Relaxed structures: TiCoPtGa

The outermost plane of Ga on both faces of a (100) film of TiCoPtGa was replaced by Al, In or Pb. The film has 20 atoms in its cell. They relaxed, at the in-plane lattice that an earlier step gave it.

A (100) film of TiCoPtGa, about 10 Å thick, relaxed in PBEsol:
20
Lattice="7.1868 0 0 0 3.8545 0 0 0 20.7095" pbc="T T F"
Ga 7.003 1.927 6.234
Ti 3.842 1.927 6.398
Pt 1.671 0 6.534
Co 5.363 0 6.692
Ga 3.534 0 8.346
Ti 0.01 0 8.383
Co 1.909 1.927 8.393
Pt 5.386 1.927 8.481
Pt 1.801 0 10.355
Co 5.412 0 10.355
Ga 0.053 1.927 10.355
Ti 3.573 1.927 10.355
Pt 5.386 1.927 12.228
Ti 0.01 0 12.327
Co 1.909 1.927 12.316
Ga 3.534 0 12.363
Co 5.363 0 14.017
Pt 1.671 0 14.175
Ti 3.842 1.927 14.312
Ga 7.003 1.927 14.475

A (100) film of TiCoPtGa, about 10 Å thick, with Al for the outermost Ga, relaxed in PBEsol:
20
Lattice="7.1868 0 0 0 3.8545 0 0 0 21.2409" pbc="T T F"
Al 7.037 1.927 6.524
Ti 3.87 1.927 6.648
Pt 1.634 0 6.791
Co 5.349 0 6.953
Ga 3.522 0 8.6
Ti 0.011 0 8.673
Co 1.881 1.927 8.659
Pt 5.401 1.927 8.734
Pt 1.821 0 10.62
Co 5.396 0 10.62
Ga 0.06 1.927 10.62
Ti 3.587 1.927 10.62
Pt 5.401 1.927 12.507
Ti 0.011 0 12.568
Ga 3.522 0 12.641
Co 1.881 1.927 12.582
Co 5.349 0 14.288
Pt 1.634 0 14.45
Ti 3.87 1.927 14.593
Al 7.037 1.927 14.717

A (100) film of TiCoPtGa, about 10 Å thick, with In for the outermost Ga, relaxed in PBEsol:
20
Lattice="7.1868 0 0 0 3.8545 0 0 0 21.2409" pbc="T T F"
In 7.01 1.927 6.23
Ti 3.767 1.927 6.668
Pt 1.808 0 6.801
Co 5.251 0 6.924
Ti 0.018 0 8.602
Ga 3.564 0 8.676
Co 1.921 1.927 8.679
Pt 5.397 1.927 8.723
Pt 1.766 0 10.62
Co 5.431 0 10.62
Ga 0.029 1.927 10.62
Ti 3.58 1.927 10.62
Pt 5.397 1.927 12.518
Ti 0.018 0 12.638
Ga 3.564 0 12.565
Co 1.921 1.927 12.562
Co 5.251 0 14.317
Pt 1.808 0 14.44
Ti 3.767 1.927 14.573
In 7.01 1.927 15.011

A (100) film of TiCoPtGa, about 10 Å thick, with Pb for the outermost Ga, relaxed in PBEsol:
20
Lattice="7.1868 0 0 0 3.8545 0 0 0 21.2409" pbc="T T F"
Pb 6.977 1.927 6.04
Ti 3.712 1.927 6.723
Pt 1.847 0 6.826
Co 5.206 0 6.912
Ti 0.025 0 8.6
Ga 3.589 0 8.711
Co 1.913 1.927 8.696
Pt 5.438 1.927 8.711
Pt 1.761 0 10.62
Co 5.456 0 10.62
Ga 0.035 1.927 10.62
Ti 3.609 1.927 10.62
Ga 3.589 0 12.53
Co 1.913 1.927 12.545
Pt 5.438 1.927 12.53
Ti 0.025 0 12.641
Co 5.206 0 14.329
Pt 1.847 0 14.415
Ti 3.712 1.927 14.518
Pb 6.977 1.927 15.201
